Relaxed structures: KH2PO3S

In KH2PO3S, every K atom was replaced by Li, Rb or Cs. Each began in the structure of KH2PO3S, and the atoms and the lattice relaxed within its symmetry.

KH2PO3S (Cm), relaxed in HSE06 (VASP):
{"group": "Cm", "cell": {"a": 6.601, "b": 6.313, "c": 6.018, "beta": 109.51}, "sites": [["H", "4b", 0.3275, 0.3088, 0.4184], ["K", "2a", 0.0066, 0, 0.9926], ["O", "2a", 0.2361, 0.5, 0.5061], ["O", "4b", 0.3893, 0.1942, 0.341], ["P", "2a", 0.003, 0.5, 0.4979], ["S", "2a", 0.4664, 0, 0.809]]}

KH2PO3S (Cm), relaxed in MS0 (VASP):
{"group": "Cm", "cell": {"a": 6.579, "b": 6.342, "c": 5.947, "beta": 109.46}, "sites": [["H", "4b", 0.3297, 0.3066, 0.4166], ["K", "2a", 0.0048, 0, 0.9958], ["O", "2a", 0.2384, 0.5, 0.5111], ["O", "4b", 0.3896, 0.1936, 0.3371], ["P", "2a", 0.0035, 0.5, 0.499], ["S", "2a", 0.4606, 0, 0.8112]]}

LiH2PO3S (Cm), unstable to distortion according to a learned potential, relaxed in HSE06 (VASP) (doubtful: two programs disagree under PBEsol):
{"group": "Cm", "cell": {"a": 5.936, "b": 6.67, "c": 5.574, "beta": 116.31}, "sites": [["H", "4b", 0.0873, 0.3012, 0.402], ["Li", "2a", 0.4298, 0.5, 0.9664], ["O", "2a", 0.2675, 0.5, 0.5489], ["O", "4b", 0.4942, 0.3244, 0.3179], ["P", "2a", 0.0092, 0, 0.5147], ["S", "2a", 0.3091, 0, 0.8546]]}

LiH2PO3S (Cm), unstable to distortion according to a learned potential, relaxed in PBEsol (Quantum ESPRESSO) (doubtful: two programs disagree under PBEsol):
{"group": "Cm", "cell": {"a": 5.795, "b": 6.539, "c": 5.627, "beta": 117.2}, "sites": [["H", "4b", 0.0935, 0.3143, 0.4081], ["Li", "2a", 0.4238, 0.5, 0.9668], ["O", "2a", 0.2563, 0.5, 0.5422], ["O", "4b", 0.4903, 0.3184, 0.3154], ["P", "2a", 0.0108, 0, 0.5105], ["S", "2a", 0.32, 0, 0.8578]]}

LiH2PO3S (Cm), unstable to distortion according to a learned potential, relaxed in r2SCAN (VASP) (doubtful: two programs disagree under PBEsol):
{"group": "Cm", "cell": {"a": 5.616, "b": 6.762, "c": 5.597, "beta": 118.3}, "sites": [["H", "4b", 0.0812, 0.3019, 0.3997], ["Li", "2a", 0.3902, 0.5, 0.9551], ["O", "2a", 0.2647, 0.5, 0.5521], ["O", "4b", 0.4956, 0.3276, 0.3169], ["P", "2a", 0.0206, 0, 0.5184], ["S", "2a", 0.3496, 0, 0.8657]]}

LiH2PO3S (Cm), unstable to distortion according to a learned potential, relaxed in MS0 (VASP):
{"group": "Cm", "cell": {"a": 5.789, "b": 6.748, "c": 5.535, "beta": 116.89}, "sites": [["H", "4b", 0.0796, 0.2998, 0.3975], ["Li", "2a", 0.4345, 0.5, 0.9723], ["O", "2a", 0.264, 0.5, 0.5528], ["O", "4b", 0.4934, 0.3274, 0.3137], ["P", "2a", 0.0112, 0, 0.5164], ["S", "2a", 0.3228, 0, 0.8605]]}

RbH2PO3S (Cm), relaxed in PBEsol (Quantum ESPRESSO):
{"group": "Cm", "cell": {"a": 6.557, "b": 6.324, "c": 6.088, "beta": 107.24}, "sites": [["H", "4b", 0.3262, 0.3166, 0.4224], ["O", "2a", 0.2391, 0.5, 0.4992], ["O", "4b", 0.3938, 0.1966, 0.3429], ["P", "2a", 0.0006, 0.5, 0.4945], ["Rb", "2a", 0.0068, 0, 0.9966], ["S", "2a", 0.4592, 0, 0.8036]]}

RbH2PO3S (Cm), relaxed in r2SCAN (VASP):
{"group": "Cm", "cell": {"a": 6.575, "b": 6.398, "c": 6.05, "beta": 106.98}, "sites": [["H", "4b", 0.3305, 0.3069, 0.42], ["O", "2a", 0.2364, 0.5, 0.5006], ["O", "4b", 0.3948, 0.1927, 0.3433], ["P", "2a", 0.0028, 0.5, 0.4962], ["Rb", "2a", 0.0025, 0, 0.9992], ["S", "2a", 0.4535, 0, 0.8018]]}

RbH2PO3S (Cm), relaxed in MS0 (VASP):
{"group": "Cm", "cell": {"a": 6.667, "b": 6.444, "c": 6.1, "beta": 107.02}, "sites": [["H", "4b", 0.3312, 0.3019, 0.4202], ["O", "2a", 0.2326, 0.5, 0.4999], ["O", "4b", 0.3943, 0.1912, 0.3445], ["P", "2a", 0.0036, 0.5, 0.4971], ["Rb", "2a", 0.0028, 0, 0.9971], ["S", "2a", 0.4559, 0, 0.8009]]}

CsH2PO3S (Cm), relaxed in PBEsol (Quantum ESPRESSO):
{"group": "Cm", "cell": {"a": 6.623, "b": 6.411, "c": 6.396, "beta": 105.23}, "sites": [["Cs", "2a", 0.0058, 0, 0.9965], ["H", "4b", 0.3278, 0.3128, 0.426], ["O", "2a", 0.2349, 0.5, 0.4913], ["O", "4b", 0.3974, 0.1943, 0.3525], ["P", "2a", 0.001, 0.5, 0.4933], ["S", "2a", 0.4537, 0, 0.7864]]}

CsH2PO3S (Cm), relaxed in r2SCAN (VASP):
{"group": "Cm", "cell": {"a": 6.661, "b": 6.521, "c": 6.376, "beta": 104.58}, "sites": [["Cs", "2a", 0.4997, 0.5, 0], ["H", "4b", 0.333, 0.3011, 0.4246], ["O", "2a", 0.2315, 0.5, 0.4908], ["O", "4b", 0.3989, 0.1894, 0.3534], ["P", "2a", 0.0034, 0.5, 0.4944], ["S", "2a", 0.4475, 0, 0.7833]]}

CsH2PO3S (Cm), relaxed in MS0 (VASP):
{"group": "Cm", "cell": {"a": 6.767, "b": 6.553, "c": 6.415, "beta": 104.72}, "sites": [["Cs", "2a", 0.0015, 0, 0.9986], ["H", "4b", 0.3327, 0.2968, 0.4247], ["O", "2a", 0.2269, 0.5, 0.4891], ["O", "4b", 0.3983, 0.1885, 0.3544], ["P", "2a", 0.0038, 0.5, 0.495], ["S", "2a", 0.4518, 0, 0.7836]]}

RbH2PO3S (Cm), held on the lattice of KH2PO3S, relaxed in HSE06 (VASP):
{"group": "Cm", "cell": {"a": 6.604, "b": 6.313, "c": 6.02, "beta": 109.56}, "sites": [["H", "4b", 0.3281, 0.3088, 0.4187], ["O", "2a", 0.2359, 0.5, 0.5038], ["O", "4b", 0.3918, 0.1953, 0.3418], ["P", "2a", 0.0035, 0.5, 0.4973], ["Rb", "2a", 0.0046, 0, 0.9975], ["S", "2a", 0.4619, 0, 0.8048]]}

RbH2PO3S (Cm), held on the lattice of KH2PO3S, relaxed in PBEsol (Quantum ESPRESSO):
{"group": "Cm", "cell": {"a": 6.471, "b": 6.247, "c": 5.913, "beta": 109.33}, "sites": [["H", "4b", 0.326, 0.3203, 0.4203], ["O", "2a", 0.2446, 0.5, 0.5063], ["O", "4b", 0.3924, 0.1994, 0.336], ["P", "2a", 0.0008, 0.5, 0.4951], ["Rb", "2a", 0.0054, 0, 0], ["S", "2a", 0.4582, 0, 0.8102]]}

RbH2PO3S (Cm), held on the lattice of KH2PO3S, relaxed in r2SCAN (VASP):
{"group": "Cm", "cell": {"a": 6.492, "b": 6.291, "c": 5.897, "beta": 109.34}, "sites": [["H", "4b", 0.3294, 0.3121, 0.4175], ["O", "2a", 0.2417, 0.5, 0.5078], ["O", "4b", 0.3931, 0.1966, 0.3371], ["P", "2a", 0.0031, 0.5, 0.497], ["Rb", "2a", 0.0025, 0, 0.0026], ["S", "2a", 0.4536, 0, 0.8076]]}

RbH2PO3S (Cm), held on the lattice of KH2PO3S, relaxed in MS0 (VASP):
{"group": "Cm", "cell": {"a": 6.58, "b": 6.342, "c": 5.947, "beta": 109.47}, "sites": [["H", "4b", 0.3301, 0.3065, 0.4171], ["O", "2a", 0.2381, 0.5, 0.5078], ["O", "4b", 0.3924, 0.1948, 0.3382], ["P", "2a", 0.004, 0.5, 0.4983], ["Rb", "2a", 0.0026, 0, 0.0009], ["S", "2a", 0.456, 0, 0.8067]]}
